Trigonal Sc4CoAu2Ga from first principles

Sc4CoAu2Ga was built from Sc4CoCu2Ga (R-3m) by replacing Cu by Au.

We optimised the atoms and lattice with plane-wave r2SCAN in our DFT code, keeping the symmetry. For comparison we relaxed it with the hybrid HSE06 (our DFT code), PBEsol (our DFT code) and the machine-learned potential PET-OMat-S.

Computing times, on virtual CPUs of a shared AMD EPYC server
Method | k-points | One run
r2SCAN (our DFT code) | 10×10×10 | 97 s on 1 CPU
r2SCAN (VASP) | 10×10×10 | not given
PBEsol (our DFT code) | 10×10×10 | 76 s on 1 CPU
OFR2 (VASP) | 10×10×10 | not given
r2SCAN+rVV10 (our DFT code) | 10×10×10 | 65 s on 1 CPU
HSE06 (our DFT code) | 8×8×8 | 54 s on 12 CPUs
PET-OMat-S | n/a | under 1 s on 1 CPU
PBEsol+DMFT (w2dynamics) | 8×8×8 | not given
One run is the wall time to compute the 8-atom cell from scratch, at fixed geometry with those k-points, plus any analysis of its bands, orbitals and charges, which differs between methods. DMFT's k-points and times are for primitive cells, which can have fewer atoms, and one run covers its bands and all the iterations of its loop.

The properties listed below are for a state with no moment on Co. HSE06 tends to make a metal's bands too wide and its moments too large, so a GGA is often nearer to measurement. The density of states is a broadened average over interpolated bands, and can be 20% or more from the value at the Fermi level itself.

data_Sc4CoAu2Ga
_symmetry_space_group_name_H-M 'R-3m'
_symmetry_Int_Tables_number 166
_cell_length_a 4.702
_cell_length_b 4.702
_cell_length_c 22.826
_cell_angle_alpha 90
_cell_angle_beta 90
_cell_angle_gamma 120
loop_
_atom_site_label
_atom_site_fract_x
_atom_site_fract_y
_atom_site_fract_z
Sc1 0 0 0.1183
Sc2 0 0 0.3701
Co1 0 0 0
Au1 0 0 0.2459
Ga1 0 0 0.5

At 0 K, PBEsol finds no imaginary vibration at the zone centre.

Formation energy (eV/atom): r2SCAN gives −0.630, HSE06 gives −0.573, PBEsol gives −0.640, PET-OMat-S gives −0.622
Volume per atom (Å³): r2SCAN gives 18.21, HSE06 gives 18.31, PBEsol gives 17.76, PET-OMat-S gives 18.59
Bulk modulus (GPa): PBEsol gives 112, PET-OMat-S gives 96
Density of states at E_F (states/eV per atom): r2SCAN gives 0.61, HSE06 gives 0.49, PBEsol gives 0.66
Shear modulus (GPa): PBEsol gives 37, PET-OMat-S gives 31
Debye temperature from elasticity (K): PBEsol gives 274, PET-OMat-S gives 251
Highest phonon at Γ (cm⁻¹): PBEsol gives 244, PET-OMat-S gives 229

It has no band gap in r2SCAN. It has none in HSE06 either. Dynamical mean-field theory (PBEsol+DMFT in w2dynamics; U = 7.3 eV and J = 0.88 eV on Co d) describes the paramagnet at 600 K. Such results depend on U and J. The paramagnet is a Fermi liquid. It has a mass enhancement of 1.1 and no large unscreened d moment.